Relaxed structures: Ni3P2O8

Hydrostatic pressure was applied to Ni3P2O8. The atoms and the lattice relaxed at each pressure.

Ni3P2O8 (P21/c), at 3 GPa, spin-polarized, relaxed in PBEsol (VASP):
{"group": "P2_1/c", "cell": {"a": 5.711, "b": 4.633, "c": 9.976, "beta": 91.64}, "sites": [["Ni", "2b", 0.5, 0, 0], ["Ni", "4e", 0.2451, 0.013, 0.2717], ["O", "4e", 0.0441, 0.7055, 0.1718], ["O", "4e", 0.2547, 0.6956, 0.9481], ["O", "4e", 0.2631, 0.2482, 0.0989], ["O", "4e", 0.4692, 0.7371, 0.1632], ["P", "4e", 0.2479, 0.5779, 0.0932]]}

Ni3P2O8 (P21/c), at 6 GPa, spin-polarized, relaxed in PBEsol (VASP):
{"group": "P2_1/c", "cell": {"a": 5.66, "b": 4.605, "c": 9.897, "beta": 92.08}, "sites": [["Ni", "2b", 0.5, 0, 0], ["Ni", "4e", 0.245, 0.0142, 0.2706], ["O", "4e", 0.0406, 0.7098, 0.1699], ["O", "4e", 0.2528, 0.699, 0.946], ["O", "4e", 0.2602, 0.2486, 0.0971], ["O", "4e", 0.4691, 0.7378, 0.1636], ["P", "4e", 0.2455, 0.5797, 0.0918]]}

Ni3P2O8 (P21/c), at 9 GPa, spin-polarized, relaxed in PBEsol (VASP):
{"group": "P2_1/c", "cell": {"a": 5.615, "b": 4.58, "c": 9.825, "beta": 92.45}, "sites": [["Ni", "2b", 0.5, 0, 0], ["Ni", "4e", 0.2448, 0.0155, 0.2696], ["O", "4e", 0.0373, 0.714, 0.1681], ["O", "4e", 0.251, 0.702, 0.9441], ["O", "4e", 0.2578, 0.2491, 0.0956], ["O", "4e", 0.4689, 0.7385, 0.1639], ["P", "4e", 0.2434, 0.5815, 0.0907]]}
